Relaxed structures: Sr2GaVO6

One point defect at a time was put into Sr2GaVO6: Ga vacancy; Sr vacancy. The perfect cell has 40 atoms. Its lattice was held, and the atoms relaxed.

A neutral Ga vacancy in Sr2GaVO6 (Fm-3m), 40-atom cell, spin-polarized, relaxed in PBEsol (VASP):
{"group": "R-3", "cell": {"a": 10.865, "c": 13.307}, "sites": [["Ga", "9d", 0, 0.5, 0.5], ["O", "18f", 0.0026, 0.7511, 0.2514], ["O", "18f", 0.0027, 0.2512, 0.2513], ["O", "18f", 0.0808, 0.1623, 0.9188], ["O", "18f", 0.0885, 0.9113, 0.4114], ["Sr", "6c", 0, 0, 0.257], ["Sr", "18f", 0.0094, 0.5047, 0.2477], ["V", "3a", 0, 0, 0], ["V", "9e", 0, 0.5, 0]]}

A neutral Sr vacancy in Sr2GaVO6 (Fm-3m), 40-atom cell, relaxed in PBEsol (VASP):
{"group": "P-43m", "cell": {"a": 7.683}, "sites": [["Ga", "4e", 0.25, 0.25, 0.75], ["O", "12i", 0.0073, 0.2538, 0.2538], ["O", "12i", 0.2492, 0.2492, 0.4947], ["Sr", "1b", 0.5, 0.5, 0.5], ["Sr", "3c", 0, 0.5, 0.5], ["Sr", "3d", 0, 0, 0.5], ["V", "4e", 0.2419, 0.2419, 0.2419]]}
